Relaxed structures: Nb3Ir

In Nb3Ir, a fraction x of the Ir atoms was replaced by Sn. Every composition used one cell of 8 atoms with 2 of these sites, and the atoms and the lattice relaxed.

Nb3Ir (Pm-3n), relaxed in rev-vdW-DF2 (CP2K):
{"group": "Pm-3n", "cell": {"a": 5.155}, "sites": [["Ir", "2a", 0, 0, 0], ["Nb", "6c", 0, 0.5, 0.25]]}

Nb6SnIr (Pm-3), relaxed in LDA (Quantum ESPRESSO):
{"group": "Pm-3", "cell": {"a": 5.146}, "sites": [["Ir", "1a", 0, 0, 0], ["Nb", "6f", 0, 0.5, 0.2424], ["Sn", "1b", 0.5, 0.5, 0.5]]}

Nb6SnIr (Pm-3), relaxed in SCAN (GPAW):
{"group": "Pm-3", "cell": {"a": 5.198}, "sites": [["Ir", "1a", 0, 0, 0], ["Nb", "6f", 0, 0.5, 0.242], ["Sn", "1b", 0.5, 0.5, 0.5]]}

Nb6SnIr (Pm-3), relaxed in rev-vdW-DF2 (CP2K):
{"group": "Pm-3", "cell": {"a": 5.238}, "sites": [["Ir", "1a", 0, 0, 0], ["Nb", "6f", 0, 0.5, 0.2419], ["Sn", "1b", 0.5, 0.5, 0.5]]}
